Relaxed structures: VS2

Biaxial strain was applied to VS2 in the (10-10) plane. Positive strain is tensile. The atoms and the rest of the lattice relaxed, so that the only stress is the imposed one.

VS2 (P-3m1), -0.5% biaxial strain in the (10-10) plane, relaxed in r2SCAN+D3(BJ) (VASP):
{"group": "C2/m", "cell": {"a": 5.508, "b": 3.16, "c": 5.75, "beta": 90.14}, "sites": [["S", "4i", 0.1665, 0.5, 0.7484], ["V", "2a", 0, 0, 0]]}

VS2 (P-3m1), -0.5% biaxial strain in the (10-10) plane, relaxed in rev-vdW-DF2 (VASP):
{"group": "C2/m", "cell": {"a": 5.492, "b": 3.15, "c": 5.727, "beta": 90.14}, "sites": [["S", "4i", 0.1665, 0.5, 0.744], ["V", "2a", 0, 0, 0]]}

VS2 (P-3m1), -1% biaxial strain in the (10-10) plane, relaxed in r2SCAN+D3(BJ) (VASP):
{"group": "C2/m", "cell": {"a": 5.516, "b": 3.144, "c": 5.721, "beta": 90.27}, "sites": [["S", "4i", 0.1664, 0.5, 0.747], ["V", "2a", 0, 0, 0]]}

VS2 (P-3m1), -1% biaxial strain in the (10-10) plane, relaxed in rev-vdW-DF2 (VASP):
{"group": "C2/m", "cell": {"a": 5.5, "b": 3.134, "c": 5.698, "beta": 90.28}, "sites": [["S", "4i", 0.1664, 0.5, 0.7425], ["V", "2a", 0, 0, 0]]}

VS2 (P-3m1), -1.5% biaxial strain in the (10-10) plane, relaxed in r2SCAN+D3(BJ) (VASP):
{"group": "C2/m", "cell": {"a": 5.524, "b": 3.128, "c": 5.692, "beta": 90.41}, "sites": [["S", "4i", 0.1662, 0.5, 0.7456], ["V", "2a", 0, 0, 0]]}

VS2 (P-3m1), -1.5% biaxial strain in the (10-10) plane, relaxed in rev-vdW-DF2 (VASP):
{"group": "C2/m", "cell": {"a": 5.508, "b": 3.119, "c": 5.669, "beta": 90.43}, "sites": [["S", "4i", 0.1662, 0.5, 0.7411], ["V", "2a", 0, 0, 0]]}

VS2 (P-3m1), -1.5% biaxial strain in the (10-10) plane, other dimensions held, relaxed in r2SCAN+D3(BJ) (VASP):
{"group": "C2/m", "cell": {"a": 5.501, "b": 3.128, "c": 5.692, "beta": 90.0}, "sites": [["S", "4i", 0.1677, 0.5, 0.2548], ["V", "2a", 0, 0, 0]]}

VS2 (P-3m1), -1.5% biaxial strain in the (10-10) plane, other dimensions held, relaxed in rev-vdW-DF2 (VASP):
{"group": "C2/m", "cell": {"a": 5.484, "b": 3.119, "c": 5.669, "beta": 90.0}, "sites": [["S", "4i", 0.1677, 0.5, 0.2592], ["V", "2a", 0, 0, 0]]}
